Crystal record: Li2WS3 (R-3c)

Li2WS3 was derived from Li2ReO3 (R3c) by replacing O by S, then replacing Re by W.

Method
We optimised the atoms and lattice with plane-wave r2SCAN in VASP, keeping the symmetry. We then ran the hybrid HSE06 (VASP) on the result. For comparison we relaxed it with PBEsol (Quantum ESPRESSO) and the machine-learned potential PET-OMat-S.

Computing times, on virtual CPUs of a shared Intel Xeon server
Method | k-points | One run
r2SCAN (VASP) | 6×6×6 | not given
r2SCAN (GPAW) | 6×6×6 | 2.9 min on 8 CPUs
PBEsol (Quantum ESPRESSO) | 6×6×6 | not given
OFR2 (VASP) | 6×6×6 | not given
HSE06 (VASP) | 6×6×6 | not given
PET-OMat-S | n/a | under 1 s on 1 CPU
One run is the wall time to compute the 12-atom cell from scratch, at fixed geometry with those k-points, plus any analysis of its bands, orbitals and charges, which differs between methods. HSE06 (VASP) takes its exact exchange from every second k-point along each axis.

The formation energy's elemental references include the S8 molecule. HSE06 tends to make a metal's bands too wide and its moments too large, so a GGA is often nearer to measurement. The density of states is a broadened average over interpolated bands, and can be 20% or more from the value at the Fermi level itself.

Structure
Trigonal, R-3c (No. 167, hexagonal axes), with a = 6.074 Å, c = 17.151 Å
Li 12c (0, 0, 0.1732)
S 18e (0, 0.6481, 1/4)
W 6b (0, 0, 0)

Properties
Method | Formation energy (eV/atom) | Volume per atom (Å³) | Bulk modulus (GPa) | Density of states within 0.4 eV of E_F (states/eV per atom)
r2SCAN | −0.945 | 15.22 | n/a | 0.52
HSE06 | n/a | n/a | n/a | 0.36
PBEsol | −0.868 | 14.85 | n/a | 0.52
PET-OMat-S | −0.807 | 15.33 | 81 | n/a

It has no band gap in r2SCAN, and the states at the Fermi level are mainly W d. It has none in HSE06 either.

Stability
At 0 K, PET-OMat-S finds no imaginary vibration at the zone centre.